Relaxed structures: Cu2CdSiS4

In Cu2CdSiS4, one Cd atom in 4 was replaced by Ca, Y or Rh. All runs used one cell of 32 atoms, in which the atoms and the lattice relaxed.

Ca substituting for Cd in Cu2CdSiS4 (Pmn21), 1 in 4, relaxed in r2SCAN (our DFT code):
32
Lattice="0 6.4166 6.2414 0 -6.3867 6.2104 7.7542 0.015 6.2259" pbc="T T T"
Cd 0 -2.281 3.089
Cu 1.941 1.145 3.129
S 2.06 -1.048 3.927
S 0 1.864 4.116
Si 0 -4.365 6.238
Cu 1.924 -1.142 6.234
Si 0 2.024 6.234
Cu 5.823 -1.123 6.252
Cd 3.889 2.209 6.26
S 0 -2.303 6.757
S 0 4.117 6.767
S 1.726 1.031 7.05
S 1.721 -5.362 7.052
S 6.033 1.04 7.068
S 3.879 -1.851 7.244
Cu 1.968 1.172 9.317
Si 3.949 -2.009 9.388
Cu 5.813 1.16 9.354
Si 3.805 4.392 9.403
Ca 0 -1.942 9.465
S 3.874 -4.089 9.924
S 3.88 2.313 9.939
S 5.695 -1.033 10.153
S 2.353 -0.917 10.24
S 0 1.787 10.337
S 5.401 5.485 10.256
Cu 1.931 -1.108 12.478
Cu 5.83 -1.127 12.46
Cd 3.866 2.224 12.486
S 6.029 1.046 13.276
S 3.875 -1.836 13.47
Cu 5.786 1.187 15.543

Ca substituting for Cd in Cu2CdSiS4 (Pmn21), 1 in 4, relaxed in PBEsol (our DFT code):
32
Lattice="0 6.3671 6.196 0 -6.337 6.1649 7.6831 0.015 6.1805" pbc="T T T"
Cd 0 -2.271 3.069
Cu 1.924 1.134 3.107
S 2.024 -1.024 3.909
S 0 1.849 4.068
Si 0 -4.331 6.194
Cu 1.908 -1.132 6.19
Cu 5.776 -1.113 6.207
Si 0 2.01 6.191
Cd 3.854 2.202 6.208
S 0 -2.263 6.706
S 0 4.106 6.729
S 1.723 -5.333 7.011
S 1.729 1.009 7.003
S 5.96 1.019 7.026
S 3.845 -1.83 7.171
Cu 1.947 1.16 9.245
Si 3.916 -1.998 9.321
Cu 5.759 1.149 9.288
Si 3.767 4.354 9.336
Ca 0 -1.923 9.393
S 3.839 -4.084 9.851
S 3.844 2.269 9.867
S 5.659 -1.009 10.09
S 2.325 -0.893 10.177
S 0 1.765 10.243
S 5.358 5.459 10.193
Cu 1.907 -1.098 12.387
Cu 5.775 -1.117 12.371
Cd 3.829 2.217 12.388
S 5.954 1.024 13.184
S 3.838 -1.815 13.352
Cu 5.736 1.175 15.425

Ca substituting for Cd in Cu2CdSiS4 (Pmn21), 1 in 4, relaxed in SG4 (VASP):
32
Lattice="0 6.3485 6.1905 0 -6.3149 6.1557 7.6961 0.0168 6.1731" pbc="T T T"
Cd 0 -2.301 3.06
Cu 1.925 1.132 3.109
S 2.018 -1.033 3.901
S 0 1.863 4.055
Si 0 -4.325 6.196
Cu 1.907 -1.142 6.18
Cu 5.789 -1.118 6.196
Si 0 2.004 6.172
Cd 3.865 2.202 6.204
S 0 -2.264 6.708
S 0 4.089 6.713
S 1.722 -5.317 7.003
S 1.724 1.009 6.984
S 5.974 1.014 7.021
S 3.852 -1.806 7.171
Cu 1.952 1.178 9.222
Si 3.93 -1.986 9.311
Cu 5.771 1.149 9.282
Si 3.766 4.346 9.329
Ca 0 -1.862 9.4
S 3.843 -4.064 9.834
S 3.853 2.268 9.851
S 5.678 -1.016 10.074
S 2.354 -0.875 10.167
S 0 1.72 10.25
S 5.342 5.457 10.185
Cu 1.907 -1.102 12.369
Cu 5.789 -1.125 12.353
Cd 3.832 2.219 12.377
S 5.972 1.026 13.157
S 3.844 -1.79 13.344
Cu 5.744 1.194 15.396

Ca substituting for Cd in Cu2CdSiS4 (Pmn21), 1 in 4, relaxed in HSE06 (our DFT code):
32
Lattice="0 6.4875 6.2721 0 -6.4662 6.2502 7.7778 0.0107 6.2611" pbc="T T T"
Cd 0 -2.306 3.118
Cu 1.952 1.157 3.139
S 2.076 -1.075 3.927
S 0 1.868 4.169
Si 0 -4.41 6.269
Cu 1.93 -1.155 6.266
Cu 5.839 -1.141 6.288
Si 0 2.039 6.281
Cd 3.897 2.244 6.303
S 0 -2.358 6.808
S 0 4.123 6.821
S 1.722 -5.409 7.068
S 1.731 1.054 7.078
S 6.055 1.068 7.079
S 3.891 -1.9 7.302
Si 3.956 -2.04 9.442
Cu 1.985 1.186 9.38
Cu 5.825 1.168 9.4
Ca 0 -2.045 9.525
Si 3.822 4.437 9.453
S 3.883 -4.107 10.004
S 3.895 2.37 10.015
S 5.702 -1.065 10.188
S 2.346 -0.952 10.272
S 5.432 5.525 10.283
S 0 1.841 10.404
Cu 1.939 -1.13 12.549
Cu 5.848 -1.144 12.527
Cd 3.881 2.255 12.564
S 6.047 1.065 13.339
S 3.887 -1.89 13.563
Cu 5.793 1.196 15.641

Y substituting for Cd in Cu2CdSiS4 (Pmn21), 1 in 4, spin-polarized, relaxed in r2SCAN (our DFT code):
32
Lattice="0 6.4034 6.1597 0 -6.4489 6.2072 7.7757 -0.0228 6.1835" pbc="T T T"
Cd 0 -2.266 3.013
Cu 1.977 1.115 3.098
S 2.066 -1.072 3.922
S 0 1.772 4.044
Cu 1.894 -1.215 6.233
Cu 5.86 -1.163 6.152
Si 0 1.923 6.177
Cd 3.907 2.16 6.207
Si 0 -4.391 6.269
S 0 4.069 6.557
S 0 -2.341 6.934
S 1.723 -5.429 7.026
S 1.755 0.984 6.996
S 6.052 0.997 7.002
S 3.916 -1.896 7.165
Si 3.979 -2.068 9.302
Cu 5.799 1.093 9.281
Cu 1.954 1.166 9.257
Si 3.797 4.358 9.278
Y 0 -2.096 9.707
S 3.894 2.285 9.841
S 3.882 -4.141 9.865
S 5.709 -1.095 10.105
S 2.355 -0.948 10.12
S 5.421 5.478 10.096
S 0 1.812 10.271
Cu 1.916 -1.185 12.335
Cu 5.882 -1.238 12.416
Cd 3.869 2.137 12.391
S 6.021 0.961 13.18
S 3.86 -1.919 13.348
Cu 5.822 1.143 15.44

Y substituting for Cd in Cu2CdSiS4 (Pmn21), 1 in 4, spin-polarized, relaxed in PBEsol (our DFT code):
32
Lattice="0 6.3398 6.1061 0 -6.3903 6.1588 7.7182 -0.0253 6.1325" pbc="T T T"
Cd 0 -2.282 2.982
Cu 1.96 1.096 3.079
S 2.022 -1.054 3.91
S 0 1.782 3.972
Cu 5.81 -1.162 6.083
Si 0 1.907 6.116
Si 0 -4.367 6.239
Cu 1.865 -1.218 6.193
Cd 3.886 2.144 6.153
S 0 4.062 6.481
S 0 -2.312 6.928
S 1.76 0.961 6.928
S 1.733 -5.405 6.986
S 5.985 0.96 6.959
S 3.885 -1.867 7.081
Si 3.966 -2.059 9.224
Cu 5.758 1.07 9.211
Cu 1.939 1.166 9.161
Si 3.752 4.306 9.198
Y 0 -2.023 9.688
S 3.852 -4.133 9.787
S 3.866 2.232 9.761
S 5.696 -1.08 10.042
S 2.354 -0.911 10.035
S 5.364 5.454 10.008
S 0 1.746 10.18
Cu 1.908 -1.187 12.215
Cu 5.853 -1.243 12.325
Cd 3.832 2.118 12.285
S 5.958 0.936 13.061
S 3.833 -1.893 13.214
Cu 5.779 1.141 15.294

Rh substituting for Cd in Cu2CdSiS4 (Pmn21), 1 in 4, spin-polarized, relaxed in r2SCAN (our DFT code):
32
Lattice="0 6.3009 6.1531 0 -6.3565 6.2111 7.6682 -0.0278 6.1821" pbc="T T T"
Cu 1.835 1.133 3.134
Cd 0 -2.192 3.158
S 2.099 -1.009 3.961
S 0 2.161 3.999
Cu 5.791 -1.136 6.096
Cu 1.845 -1.207 6.228
Si 0 2.053 6.169
Cd 3.846 2.133 6.154
Si 0 -4.279 6.32
S 0 4.094 6.791
S 1.71 -5.344 7.048
S 0 -2.254 7.029
S 1.693 1.005 6.963
S 5.958 0.985 7.019
S 3.865 -1.858 7.157
Si 3.918 -2.111 9.279
Cu 1.856 0.905 9.272
Cu 5.834 1.105 9.316
Si 3.75 4.218 9.25
Rh 0 -1.932 9.523
S 3.897 -4.188 9.823
S 3.771 2.141 9.794
S 2.136 -1.213 10.045
S 5.533 5.115 10.016
S 5.569 -1.036 10.144
S 0 1.808 10.322
Cu 1.877 -1.164 12.278
Cd 3.822 2.105 12.336
Cu 5.823 -1.234 12.41
S 5.975 0.977 13.145
S 3.803 -1.886 13.339
Cu 5.812 0.878 15.454

Rh substituting for Cd in Cu2CdSiS4 (Pmn21), 1 in 4, spin-polarized, relaxed in PBEsol (our DFT code):
32
Lattice="0 6.2395 6.0963 0 -6.3127 6.1724 7.5941 -0.0366 6.1343" pbc="T T T"
Cd 0 -2.197 3.131
Cu 1.82 1.117 3.109
S 2.055 -0.989 3.947
S 0 2.152 3.936
Cu 5.738 -1.136 6.048
Si 0 2.023 6.113
Cd 3.808 2.115 6.098
Cu 1.827 -1.206 6.184
Si 0 -4.243 6.285
S 0 4.068 6.736
S 1.694 0.973 6.921
S 1.71 -5.321 7.009
S 0 -2.211 7.011
S 5.884 0.955 6.971
S 3.828 -1.841 7.086
Si 3.886 -2.107 9.214
Cu 1.841 0.884 9.199
Cu 5.774 1.081 9.243
Si 3.708 4.169 9.176
Rh 0 -1.941 9.42
S 3.738 2.082 9.716
S 3.856 -4.194 9.754
S 5.505 5.06 9.93
S 2.089 -1.217 9.968
S 5.539 -1.025 10.082
S 0 1.766 10.228
Cu 1.856 -1.173 12.183
Cd 3.786 2.078 12.233
Cu 5.767 -1.243 12.318
S 5.9 0.936 13.055
S 3.766 -1.877 13.22
Cu 5.753 0.847 15.334

Rh substituting for Cd in Cu2CdSiS4 (Pmn21), 1 in 4, spin-polarized, relaxed in HSE06 (our DFT code):
32
Lattice="0 6.3654 6.1953 0 -6.3996 6.2311 7.7102 -0.0171 6.2132" pbc="T T T"
Cu 1.856 1.167 3.144
Cd 0 -2.212 3.179
S 2.121 -1.031 3.952
S 0 2.224 4.046
Cu 5.82 -1.135 6.135
Si 0 2.101 6.21
Cd 3.869 2.17 6.198
Si 0 -4.308 6.344
Cu 1.857 -1.203 6.259
S 0 4.128 6.849
S 1.695 1.044 6.972
S 5.993 1.02 7.038
S 1.717 -5.362 7.056
S 0 -2.293 7.062
S 3.888 -1.885 7.202
Si 3.945 -2.13 9.319
Cu 1.862 0.932 9.318
Si 3.765 4.253 9.301
Cu 5.854 1.15 9.357
Rh 0 -1.928 9.588
S 3.929 -4.189 9.885
S 3.782 2.193 9.867
S 2.157 -1.238 10.076
S 5.553 5.145 10.058
S 5.589 -1.048 10.165
S 0 1.857 10.392
Cu 1.89 -1.152 12.349
Cd 3.842 2.153 12.412
Cu 5.853 -1.22 12.473
S 6.015 1.027 13.186
S 3.822 -1.902 13.416
Cu 5.848 0.915 15.531
